Computed properties of SnGeSSe3 (P21/m)

The starting structure is that of SnSe2 (P-3m1), with 1/4 of the Se replaced by S and 1/2 of the Sn replaced by Ge in one ordered arrangement.

How was it computed?
Structure relaxed by HSE06+D3 in the program VASP. Relaxed separately: r2SCAN+D3(BJ) (our DFT code) and the machine-learned potential MACE-MPA-0+D3(BJ).

Computing times, on virtual CPUs of a shared Intel Xeon server
Method | k-points | One run
HSE06+D3 (VASP) | 3×5×2 | not given
r2SCAN+D3(BJ) (our DFT code) | 4×7×2 | 2.6 min on 1 CPU
r2SCAN+D3(BJ)-ATM (our DFT code) | 4×7×2 | 92 s on 1 CPU
OFR2 (VASP) | 4×7×2 | not given
HSE12s (our DFT code) | 3×4×1 | 1.9 min on 1 CPU
MACE-MPA-0+D3(BJ) | n/a | under 1 s on 1 CPU
One run is the wall time to compute the 12-atom cell from scratch, at fixed geometry with those k-points, plus any analysis of its bands, orbitals and charges, which differs between methods. Semilocal runs correct the energies, forces and stresses of HSE06+D3 (VASP) for a coarse k-mesh, and a single run's time leaves them out.

The formation energy's elemental references include the S8 molecule. HSE06+D3 (VASP): In tests on layered crystals, this functional mostly had a layer's own lattice within 1%, but put the layers 2 to 3% too far apart. The HSE06+D3 k-mesh is coarse, which can put its gap about 0.05 eV off.

Where are the atoms?
The crystal is monoclinic (P21/m). Its primitive cell in extended XYZ format, in Å:
12
Lattice="-6.3001 0 -0.008 0 -3.6584 0 0.0172 0 12.6331" pbc="T T T"
S -1.334 -2.744 9.841
S -4.949 -0.915 2.784
Ge -0.032 -0.915 4.774
Ge -6.251 -2.744 7.851
Se -4.679 -2.744 12.139
Se -1.604 -0.915 0.486
Se -4.843 -2.744 5.746
Se -1.558 -2.744 3.828
Se -4.725 -0.915 8.797
Se -1.44 -0.915 6.879
Sn -6.251 -0.915 10.979
Sn -0.032 -2.744 1.646

What is known of its stability?
At 0 K, rVV10 in our DFT code finds no imaginary vibration at the zone centre.

What does the calculation predict?
Property | Method and value
Band gap (eV) | HSE06+D3 gives 0.90, r2SCAN+D3(BJ) gives 0.43
Formation energy (eV/atom) | r2SCAN+D3(BJ) gives −0.334, MACE-MPA-0+D3(BJ) gives −0.336
Volume per atom (Å³) | HSE06+D3 gives 24.26, r2SCAN+D3(BJ) gives 23.90, MACE-MPA-0+D3(BJ) gives 23.03
Bulk modulus (GPa) | MACE-MPA-0+D3(BJ) gives 32

In HSE06+D3 the valence edge is mainly Se p. Local-orbital LDA in the program CP2K disagrees on the band gap, giving 0.00 eV. rVV10 in our DFT code disagrees on the band gap, giving 0.00 eV.